WReP2 (P-3m1)

WReP2 was modelled from WMoP2 (P-3m1; itself made from MoN by substitution) by replacing Mo by Re.

The DFT code relaxed the cell in PBEsol, with the DFT code's soft PAW datasets, plane waves to 420 eV, Gaussian smearing of 0.1 eV. A copy was also relaxed with the machine-learned potential PET-OMAD-S.

Computing times, on virtual CPUs of a shared Intel Xeon (Granite Rapids) server
Method | k-points | Work | Runs | Total CPU time
PBEsol | 14×14×6 | 5 cells of 4 atoms, relaxed, some with phonons, elastic constants, plasma energy and resistivity | 128 | 8.7 h
r2SCAN | 14×14×6 | 5 cells of 4 atoms, relaxed, some with phonons and resistivity | 53 | 21 h
PET-OMAD-S | n/a | 5 cells of 4 atoms, relaxed, some with phonons and elastic constants | 107 | 1.9 min
This crystal was computed as one of a series. A total includes any relaxation, mostly from another method's geometry, and further runs for band edges, spin states, other properties or references, whose cells and meshes can differ.

A machine-learned potential finds that this structure, once disturbed, distorts and gains at least 117 meV per atom. The formation energy's elemental references include orthorhombic P. The plasma energy is the unscreened one, from the bands' slopes on the Fermi surface, which was sampled on a fine grid of its own, and not on the k-mesh. It is not the plasmon's energy, which is shifted by transitions between bands. Among metals that have been measured, Drude fits to optical data mostly come within 10% of such values for simple and noble metals. They are up to about 40% lower for transition metals and their compounds, and lower still for strongly correlated ones. The mean over directions is a root mean square. Spin-orbit coupling can matter with Re and W: in tests on metals with 5d elements, it lowered the plasma energy by 5% typically and 17% at most. The product ρλ of resistivity and mean free path follows from the Fermi surface alone, which was sampled on a fine grid of its own, and not on the k-mesh. It assumes one mean free path λ for all electrons, and gives neither ρ nor λ by itself. The smaller it is, the less resistivity a thin film's or wire's surfaces add. As a guide to real films it is rough: among metals that have been measured, fits to resistivity against thickness match it for some, and are larger for most, at times tenfold. The mean over directions is a harmonic one, and can be far from the value in any one direction: here the values in the basal plane and along c differ by a factor of up to 1.6. Spin-orbit coupling can matter with Re and W: in tests on W and Pt, it raised ρλ by 10 to 25%.

The crystal is trigonal (P-3m1). Its primitive cell in JSON:
{"lattice_angstrom": [[3.2131, 0.0, 0.0], [-1.6065, 2.7826, 0.0], [0.0, 0.0, 6.2987]], "species": ["P", "P", "Re", "W"], "fractional": [[0.6667, 0.3333, 0.2472], [0.3333, 0.6667, 0.7528], [0.0, 0.0, 0.0], [0.0, 0.0, 0.5]]}

At 0 K, PBEsol finds no imaginary vibration at the zone centre, though PET-OMAD-S finds it unstable, with imaginary vibration in a supercell of 16 atoms (down to 71i cm⁻¹).

Method | Formation energy (eV/atom) | Volume per atom (Å³) | Drude plasma energy (mean over directions), in eV | Resistivity times mean free path, ρλ (mean over directions), in 10⁻¹⁶ Ω m²
PBEsol | −0.267 | 14.08 | 5.35 | 10.7
PET-OMAD-S | −0.287 | 14.05 | n/a | n/a

It has no band gap in PBEsol, and the states at the Fermi level are mainly Re d and W d.